Relaxed structures: LaCuNiGe2

In LaCuNiGe2, one Ge atom in 12 (5-fold site) was replaced by Al or Si. All runs used one cell of 30 atoms, in which the atoms and the lattice relaxed.

LaCuNiGe2 (Cmme), relaxed in r2SCAN:
{"group": "Cmme", "cell": {"a": 5.964, "b": 5.977, "c": 9.831}, "sites": [["Cu", "4a", 0.25, 0, 0], ["Ge", "4b", 0.25, 0, 0.5], ["Ge", "4g", 0, 0.25, 0.863], ["La", "4g", 0, 0.25, 0.2514], ["Ni", "4g", 0, 0.25, 0.6173]]}

LaCuNiGe2 (Cmme), relaxed in PBEsol:
{"group": "Cmme", "cell": {"a": 5.912, "b": 5.926, "c": 9.74}, "sites": [["Cu", "4a", 0.25, 0, 0], ["Ge", "4b", 0.25, 0, 0.5], ["Ge", "4g", 0, 0.25, 0.8632], ["La", "4g", 0, 0.25, 0.2516], ["Ni", "4g", 0, 0.25, 0.6186]]}

Al substituting for Ge (5-fold site) in LaCuNiGe2 (Cmme), 1 in 12, relaxed in r2SCAN:
{"group": "Cmm2", "cell": {"a": 5.99, "b": 17.917, "c": 9.834}, "sites": [["Al", "2a", 0, 0, 0.8704], ["Cu", "4c", 0.25, 0.25, 0.9999], ["Cu", "8f", 0.2466, 0.4143, 0.0013], ["Ge", "2b", 0, 0.5, 0.1348], ["Ge", "4c", 0.25, 0.25, 0.4986], ["Ge", "4e", 0, 0.1665, 0.1368], ["Ge", "4e", 0, 0.334, 0.8606], ["Ge", "8f", 0.2489, 0.0827, 0.5008], ["La", "2a", 0, 0, 0.249], ["La", "2b", 0, 0.5, 0.7468], ["La", "4e", 0, 0.1681, 0.7466], ["La", "4e", 0, 0.3329, 0.2539], ["Ni", "2a", 0, 0, 0.6204], ["Ni", "2b", 0, 0.5, 0.3823], ["Ni", "4e", 0, 0.1659, 0.3829], ["Ni", "4e", 0, 0.3331, 0.6149]]}

Al substituting for Ge (5-fold site) in LaCuNiGe2 (Cmme), 1 in 12, relaxed in PBEsol:
{"group": "Cmm2", "cell": {"a": 5.94, "b": 17.767, "c": 9.743}, "sites": [["Al", "2a", 0, 0, 0.8706], ["Cu", "4c", 0.25, 0.25, 0.9997], ["Cu", "8f", 0.2455, 0.4141, 0.0016], ["Ge", "2b", 0, 0.5, 0.135], ["Ge", "4c", 0.25, 0.25, 0.4985], ["Ge", "4e", 0, 0.1667, 0.1366], ["Ge", "4e", 0, 0.3337, 0.8604], ["Ge", "8f", 0.2489, 0.0828, 0.5008], ["La", "2a", 0, 0, 0.2495], ["La", "2b", 0, 0.5, 0.7463], ["La", "4e", 0, 0.1681, 0.7463], ["La", "4e", 0, 0.3329, 0.2541], ["Ni", "2a", 0, 0, 0.6216], ["Ni", "2b", 0, 0.5, 0.381], ["Ni", "4e", 0, 0.1659, 0.3814], ["Ni", "4e", 0, 0.3331, 0.6162]]}

Al substituting for Ge (5-fold site) in LaCuNiGe2 (Cmme), 1 in 12, relaxed in HSE06:
{"group": "Cmm2", "cell": {"a": 5.998, "b": 17.945, "c": 9.827}, "sites": [["Al", "2a", 0, 0, 0.8677], ["Cu", "4c", 0.25, 0.25, 0.9999], ["Cu", "8f", 0.2465, 0.4141, 0.0016], ["Ge", "2b", 0, 0.5, 0.1372], ["Ge", "4c", 0.25, 0.25, 0.4981], ["Ge", "4e", 0, 0.1664, 0.1397], ["Ge", "4e", 0, 0.3346, 0.8572], ["Ge", "8f", 0.2483, 0.0824, 0.5013], ["La", "2a", 0, 0, 0.2492], ["La", "2b", 0, 0.5, 0.746], ["La", "4e", 0, 0.1687, 0.7455], ["La", "4e", 0, 0.3329, 0.2545], ["Ni", "2a", 0, 0, 0.6184], ["Ni", "2b", 0, 0.5, 0.3856], ["Ni", "4e", 0, 0.1657, 0.3865], ["Ni", "4e", 0, 0.3332, 0.6107]]}

Al substituting for Ge (5-fold site) in LaCuNiGe2 (Cmme), 1 in 12, relaxed in HSE12:
{"group": "Cmm2", "cell": {"a": 5.996, "b": 17.94, "c": 9.812}, "sites": [["Al", "2a", 0, 0, 0.8676], ["Cu", "4c", 0.25, 0.25, 0.9999], ["Cu", "8f", 0.2464, 0.4138, 0.0017], ["Ge", "2b", 0, 0.5, 0.1372], ["Ge", "4c", 0.25, 0.25, 0.498], ["Ge", "4e", 0, 0.1664, 0.1404], ["Ge", "4e", 0, 0.3348, 0.8564], ["Ge", "8f", 0.248, 0.0822, 0.5014], ["La", "2a", 0, 0, 0.2489], ["La", "2b", 0, 0.5, 0.7461], ["La", "4e", 0, 0.1689, 0.7453], ["La", "4e", 0, 0.3329, 0.2546], ["Ni", "2a", 0, 0, 0.618], ["Ni", "2b", 0, 0.5, 0.3864], ["Ni", "4e", 0, 0.1656, 0.3877], ["Ni", "4e", 0, 0.3333, 0.6093]]}

Si substituting for Ge (5-fold site) in LaCuNiGe2 (Cmme), 1 in 12, relaxed in r2SCAN:
{"group": "Cmm2", "cell": {"a": 5.969, "b": 17.869, "c": 9.813}, "sites": [["Cu", "4c", 0.25, 0.25, 0.0005], ["Cu", "8f", 0.239, 0.0801, 0.9972], ["Ge", "2b", 0, 0.5, 0.1354], ["Ge", "4c", 0.25, 0.25, 0.5], ["Ge", "4e", 0, 0.1665, 0.1368], ["Ge", "4e", 0, 0.3347, 0.8653], ["Ge", "8f", 0.2495, 0.0832, 0.5008], ["La", "2a", 0, 0, 0.2528], ["La", "2b", 0, 0.5, 0.7489], ["La", "4e", 0, 0.1668, 0.7493], ["La", "4e", 0, 0.3335, 0.2503], ["Ni", "2a", 0, 0, 0.6225], ["Ni", "2b", 0, 0.5, 0.3826], ["Ni", "4e", 0, 0.1665, 0.3827], ["Ni", "4e", 0, 0.3334, 0.6179], ["Si", "2a", 0, 0, 0.8604]]}

Si substituting for Ge (5-fold site) in LaCuNiGe2 (Cmme), 1 in 12, relaxed in PBEsol:
{"group": "Cmm2", "cell": {"a": 5.918, "b": 17.715, "c": 9.724}, "sites": [["Cu", "4c", 0.25, 0.25, 0.0004], ["Cu", "8f", 0.2398, 0.0803, 0.9973], ["Ge", "2b", 0, 0.5, 0.1353], ["Ge", "4c", 0.25, 0.25, 0.5002], ["Ge", "4e", 0, 0.1665, 0.1366], ["Ge", "4e", 0, 0.3347, 0.8655], ["Ge", "8f", 0.2497, 0.0832, 0.5007], ["La", "2a", 0, 0, 0.253], ["La", "2b", 0, 0.5, 0.7487], ["La", "4e", 0, 0.1668, 0.7491], ["La", "4e", 0, 0.3335, 0.2506], ["Ni", "2a", 0, 0, 0.6231], ["Ni", "2b", 0, 0.5, 0.3811], ["Ni", "4e", 0, 0.1666, 0.3813], ["Ni", "4e", 0, 0.3334, 0.6195], ["Si", "2a", 0, 0, 0.8603]]}

Si substituting for Ge (5-fold site) in LaCuNiGe2 (Cmme), 1 in 12, relaxed in HSE06:
{"group": "Cmm2", "cell": {"a": 5.978, "b": 17.889, "c": 9.8}, "sites": [["Cu", "4c", 0.25, 0.25, 0.0003], ["Cu", "8f", 0.2409, 0.0807, 0.9974], ["Ge", "2b", 0, 0.5, 0.1384], ["Ge", "4c", 0.25, 0.25, 0.5001], ["Ge", "4e", 0, 0.1665, 0.1397], ["Ge", "4e", 0, 0.3344, 0.8619], ["Ge", "8f", 0.2491, 0.083, 0.5008], ["La", "2a", 0, 0, 0.2528], ["La", "2b", 0, 0.5, 0.7486], ["La", "4e", 0, 0.1667, 0.7488], ["La", "4e", 0, 0.3335, 0.251], ["Ni", "2a", 0, 0, 0.6193], ["Ni", "2b", 0, 0.5, 0.3862], ["Ni", "4e", 0, 0.1665, 0.3862], ["Ni", "4e", 0, 0.3335, 0.614], ["Si", "2a", 0, 0, 0.858]]}

Si substituting for Ge (5-fold site) in LaCuNiGe2 (Cmme), 1 in 12, relaxed in HSE12:
{"group": "Cmm2", "cell": {"a": 5.976, "b": 17.88, "c": 9.785}, "sites": [["Cu", "4c", 0.25, 0.25, 0.0002], ["Cu", "8f", 0.2412, 0.0808, 0.9975], ["Ge", "2b", 0, 0.5, 0.139], ["Ge", "4c", 0.25, 0.25, 0.5001], ["Ge", "4e", 0, 0.1665, 0.1402], ["Ge", "4e", 0, 0.3344, 0.8613], ["Ge", "8f", 0.249, 0.083, 0.5008], ["La", "2a", 0, 0, 0.2527], ["La", "2b", 0, 0.5, 0.7486], ["La", "4e", 0, 0.1667, 0.7487], ["La", "4e", 0, 0.3335, 0.251], ["Ni", "2a", 0, 0, 0.6182], ["Ni", "2b", 0, 0.5, 0.3874], ["Ni", "4e", 0, 0.1665, 0.3873], ["Ni", "4e", 0, 0.3335, 0.6128], ["Si", "2a", 0, 0, 0.8575]]}
